Relaxed structures: Cu2Sn3

In Cu2Sn3, a fraction x of the Cu atoms was replaced by Co. Every composition used one cell of 10 atoms with 4 of these sites, and the atoms and the lattice relaxed.

Cu2Sn3 (P63/mmc), relaxed in r2SCAN (VASP):
{"group": "P6_3/mmc", "cell": {"a": 4.343, "c": 12.661}, "sites": [["Cu", "4f", "1/3", "2/3", 0.1506], ["Sn", "2b", 0, 0, 0.25], ["Sn", "4f", "1/3", "2/3", 0.5708]]}

Cu2Sn3 (P63/mmc), relaxed in PBEsol (VASP):
{"group": "P6_3/mmc", "cell": {"a": 4.32, "c": 12.571}, "sites": [["Cu", "4f", "1/3", "2/3", 0.1505], ["Sn", "2b", 0, 0, 0.25], ["Sn", "4f", "1/3", "2/3", 0.5718]]}

CoCu3Sn6 (P3m1), relaxed in PBEsol (VASP):
{"group": "P3m1", "cell": {"a": 4.261, "c": 12.479}, "sites": [["Co", "1b", "1/3", "2/3", 0.1463], ["Cu", "1b", "1/3", "2/3", 0.3456], ["Cu", "1c", "2/3", "1/3", 0.6514], ["Cu", "1c", "2/3", "1/3", 0.852], ["Sn", "1a", 0, 0, 0.2351], ["Sn", "1a", 0, 0, 0.7548], ["Sn", "1b", "1/3", "2/3", 0.5709], ["Sn", "1b", "1/3", "2/3", 0.9364], ["Sn", "1c", "2/3", "1/3", 0.0812], ["Sn", "1c", "2/3", "1/3", 0.4263]]}

CoCuSn3 (P63mc), relaxed in PBEsol (VASP):
{"group": "P6_3mc", "cell": {"a": 4.175, "c": 12.57}, "sites": [["Co", "2b", "1/3", "2/3", 0.148], ["Cu", "2b", "1/3", "2/3", 0.3471], ["Sn", "2a", 0, 0, 0.2391], ["Sn", "2b", "1/3", "2/3", 0.5795], ["Sn", "2b", "1/3", "2/3", 0.9363]]}

Co3CuSn6 (P3m1), relaxed in PBEsol (VASP):
{"group": "P3m1", "cell": {"a": 4.123, "c": 12.562}, "sites": [["Co", "1a", 0, 0, 0.8537], ["Co", "1c", "2/3", "1/3", 0.1507], ["Co", "1c", "2/3", "1/3", 0.3467], ["Cu", "1a", 0, 0, 0.6551], ["Sn", "1a", 0, 0, 0.0726], ["Sn", "1a", 0, 0, 0.4155], ["Sn", "1b", "1/3", "2/3", 0.2455], ["Sn", "1b", "1/3", "2/3", 0.7656], ["Sn", "1c", "2/3", "1/3", 0.5614], ["Sn", "1c", "2/3", "1/3", 0.9332]]}

Co2Sn3 (P63/mmc), relaxed in PBEsol (VASP):
{"group": "P6_3/mmc", "cell": {"a": 4.065, "c": 12.595}, "sites": [["Co", "4f", "1/3", "2/3", 0.1525], ["Sn", "2b", 0, 0, 0.25], ["Sn", "4f", "1/3", "2/3", 0.5708]]}
